Relaxed structures: Pt5S5Se3Te2

One point defect at a time was put into Pt5S5Se3Te2: S-on-Pt antisite (site 3 of 5); H interstitial. The perfect cell has 45 atoms. Its lattice was held, and the atoms relaxed.

A neutral S-on-Pt antisite (site 3 of 5) in Pt5S5Se3Te2 (P3m1), 45-atom cell, relaxed in r2SCAN+D3(BJ):
{"group": "P31m", "cell": {"a": 6.426, "c": 25.371}, "sites": [["Pt", "1a", 0, 0, 0.189], ["Pt", "1a", 0, 0, 0.3941], ["Pt", "1a", 0, 0, 0.8024], ["Pt", "1a", 0, 0, 0.9974], ["Pt", "2b", "1/3", "2/3", 0.1892], ["Pt", "2b", "1/3", "2/3", 0.3962], ["Pt", "2b", "1/3", "2/3", 0.6068], ["Pt", "2b", "1/3", "2/3", 0.8032], ["Pt", "2b", "1/3", "2/3", 0.9975], ["S", "1a", 0, 0, 0.6063], ["S", "3c", 0, 0.3336, 0.1415], ["S", "3c", 0, 0.3359, 0.3478], ["S", "3c", 0, 0.3364, 0.7576], ["S", "3c", 0, 0.361, 0.5578], ["S", "3c", 0, 0.6681, 0.848], ["Se", "3c", 0, 0.3336, 0.9461], ["Se", "3c", 0, 0.6667, 0.0486], ["Se", "3c", 0, 0.6735, 0.6592], ["Te", "3c", 0, 0.6669, 0.2473], ["Te", "3c", 0, 0.6708, 0.4544]]}

A neutral S-on-Pt antisite (site 3 of 5) in Pt5S5Se3Te2 (P3m1), 45-atom cell, relaxed in rVV10:
{"group": "P31m", "cell": {"a": 6.575, "c": 25.326}, "sites": [["Pt", "1a", 0, 0, 0.1902], ["Pt", "1a", 0, 0, 0.3966], ["Pt", "1a", 0, 0, 0.8008], ["Pt", "1a", 0, 0, 0.996], ["Pt", "2b", "1/3", "2/3", 0.1904], ["Pt", "2b", "1/3", "2/3", 0.3985], ["Pt", "2b", "1/3", "2/3", 0.606], ["Pt", "2b", "1/3", "2/3", 0.8013], ["Pt", "2b", "1/3", "2/3", 0.9959], ["S", "1a", 0, 0, 0.6076], ["S", "3c", 0, 0.3335, 0.1418], ["S", "3c", 0, 0.3355, 0.3492], ["S", "3c", 0, 0.3361, 0.7548], ["S", "3c", 0, 0.3574, 0.5562], ["S", "3c", 0, 0.6675, 0.847], ["Se", "3c", 0, 0.3335, 0.9435], ["Se", "3c", 0, 0.6662, 0.6601], ["Se", "3c", 0, 0.6665, 0.0483], ["Te", "3c", 0, 0.6667, 0.2496], ["Te", "3c", 0, 0.6699, 0.4578]]}

A neutral H interstitial in Pt5S5Se3Te2 (P3m1), 45-atom cell, relaxed in r2SCAN+D3(BJ):
46
Lattice="0 -6.4264 0 5.5654 -3.2132 0 0 0 25.3707" pbc="T T T"
Pt 1.9 -7.472 0.044
Pt 0.044 -4.258 0.044
Pt 3.755 -4.258 0.043
Se 3.758 -8.542 1.345
Se 1.902 -5.328 1.346
Se 0.047 -2.114 1.345
S 3.829 -6.353 3.823
S 0.139 -6.346 3.807
S 1.979 -3.147 3.823
Pt 1.982 -7.428 4.962
Pt 0.123 -4.209 4.962
Pt 3.842 -4.208 4.952
S 3.838 -8.5 6.105
S 1.985 -5.281 6.106
S 0.123 -2.066 6.105
Se 0.267 -6.272 8.48
Se 3.803 -6.324 8.667
Se 1.99 -3.184 8.667
Pt 1.935 -7.462 9.929
Pt 0.071 -4.233 9.929
Pt 3.929 -4.158 9.851
H 2.801 -4.809 10.958
S 3.807 -8.522 11.065
S 0.089 -2.081 11.065
S 1.51 -5.555 11.341
Te 3.61 -6.47 13.863
Te 1.767 -3.278 13.863
Te 5.421 -3.296 13.877
Pt 5.458 -7.562 15.342
Pt 1.745 -1.132 15.342
Pt 3.594 -4.351 15.395
S 1.717 -5.435 16.582
S 5.471 -5.415 16.565
S 3.611 -2.194 16.565
Te 3.671 -6.447 19.086
Te 1.818 -3.237 19.086
Te 5.522 -3.238 19.086
Pt 5.527 -7.52 20.557
Pt 3.672 -4.307 20.565
Pt 1.817 -1.093 20.557
S 1.814 -5.379 21.771
S 5.531 -5.375 21.766
S 3.676 -2.162 21.766
Se 0.044 -6.401 24.118
Se 3.753 -6.402 24.12
Se 1.897 -3.189 24.12

A neutral H interstitial in Pt5S5Se3Te2 (P3m1), 45-atom cell, relaxed in rVV10:
46
Lattice="0 -6.5752 0 5.6943 -3.2876 0 0 0 25.326" pbc="T T T"
Pt 1.941 -7.647 0.079
Pt 0.043 -4.358 0.079
Pt 3.84 -4.358 0.078
Se 3.843 -8.742 1.401
Se 1.942 -5.454 1.405
Se 0.045 -2.164 1.401
S 0.139 -6.495 3.796
S 3.908 -6.501 3.818
S 2.018 -3.228 3.818
Pt 2.02 -7.608 4.972
Pt 0.116 -4.31 4.972
Pt 3.924 -4.31 4.963
S 3.92 -8.702 6.132
S 2.018 -5.41 6.141
S 0.118 -2.117 6.132
Se 0.268 -6.42 8.436
Se 3.892 -6.473 8.617
Se 2.034 -3.256 8.617
Pt 4.016 -4.257 9.825
Pt 1.98 -7.636 9.906
Pt 0.072 -4.33 9.906
H 2.854 -4.927 10.947
S 3.894 -8.724 11.062
S 0.086 -2.129 11.062
S 1.566 -5.671 11.34
Te 3.706 -6.616 13.779
Te 5.561 -3.365 13.794
Te 1.818 -3.346 13.779
Pt 5.596 -7.73 15.283
Pt 3.688 -4.446 15.331
Pt 1.798 -1.152 15.283
S 1.768 -5.554 16.543
S 5.606 -5.532 16.524
S 3.707 -2.242 16.524
Te 3.756 -6.596 19.015
Te 1.859 -3.312 19.015
Te 5.652 -3.312 19.014
Pt 5.655 -7.693 20.51
Pt 3.757 -4.406 20.516
Pt 1.859 -1.119 20.51
S 1.855 -5.504 21.744
S 5.658 -5.499 21.737
S 3.761 -2.213 21.737
Se 3.837 -6.551 24.086
Se 0.044 -6.55 24.081
Se 1.939 -3.264 24.086
